KMnCu2F7 (C2/m)

The starting structure is that of NaCu3F7 (C2/c), with the Cu on one of its sites replaced by Mn, and Na replaced by K.

VASP relaxed the atoms and the lattice in PBE+U, with PBE PAW potentials (F, K_sv, Mn_pv, Cu), a 520 eV cutoff, Gaussian smearing of 0.05 eV, U = 3.9 eV on Mn d and 4×4×3 k-points along the computed cell's own vectors. r2SCAN was run once at that geometry, with no U, from the same starting spins. The spins are collinear and spin–orbit coupling is left out, so no moment has an orbital part. An atom's moment is the part within a sphere round it, so the atoms' moments needn't add up to the cell's. In a test, such moments on V to Ni lay typically 0.2 to 0.4 μB from measured ordered moments. In a test, a search of spin orders like the one below ended with antiparallel spins for three in four known antiferromagnets, and with parallel ones for seven in eight ferromagnets.

Computing times, on virtual CPUs of a shared Intel Xeon server
Method | k-points | Work | Runs | Total CPU time
PBE+U (VASP) | 4×4×3 | 1 cell of 22 atoms, relaxed | 6 | 7.3 h
r2SCAN (VASP) | 4×4×3 | 1 cell of 22 atoms, fixed geometry | 1 | 3.4 h
A total includes any relaxation, mostly from another method's geometry, and further runs for band edges, spin states, other properties or references, whose cells and meshes can differ.

The atoms moved far, or the cell changed much in shape, as it relaxed. So its bonds may not be those of the starting structure. In a metal, r2SCAN tends to overstate moments. The PBE+U formation energy is against the pure elements, each relaxed by the same method but with no U on Mn. It includes the fitted corrections of Wang et al. (2021) that the Materials Project uses: −0.462 eV for each F and −1.668 eV for each Mn. In a test on known compounds, such values lay typically 0.05 eV per atom from measured enthalpies, and over 0.18 in one case of ten. It doesn't show whether the crystal is stable against other compounds.

The crystal is monoclinic, C2/m (No. 12), with a = 11.276 Å, b = 7.422 Å, c = 3.943 Å, β = 100.1°. These and the sites are of the conventional cell, and the computed one has 22 atoms.

Element | Site | Position | Spin moment in PBE+U (μB) | Spin moment in r2SCAN (μB)
F | 2c | 0, 0, 1/2 | −0.01 | 0.02
F | 4i | 0.3131, 0, 0.4852 | 0.09 | 0.08
F | 8j | 0.1317, 0.2037, 0.0893 | 0.06 | 0.07
K | 2b | 0, 1/2, 0 | 0.00 | 0.00
Mn | 2a | 0, 0, 0 | 4.42 | 4.32
Cu | 4f | 1/4, 1/4, 1/2 | 0.60 | 0.64

Property | Method and value
Net spin moment of the 22-atom cell | PBE+U gives 12.43 μB, r2SCAN gives 12.45 μB
Formation energy | PBE+U gives −2.367 eV/atom
Volume | PBE+U gives 14.77 Å³ per atom

In PBE+U the state given has parallel spins, and no gap or one of under 0.1 eV. Its spins started with sizes of 5 μB on Mn and 1 μB on Cu. The crystal was first relaxed from a start with parallel spins, and two other patterns of signs were then tried at that geometry. The first state is the one given. The nearest other had antiparallel spins that cancel, and lay 15 meV per atom of Cu or Mn above it. An order that wasn't tried may lie lower. The relaxation kept the symmetry of the atoms and their starting spins. Any distortions of under 0.02 Å were then averaged out. The crystal started in the space group C2/c and ended in C2/m.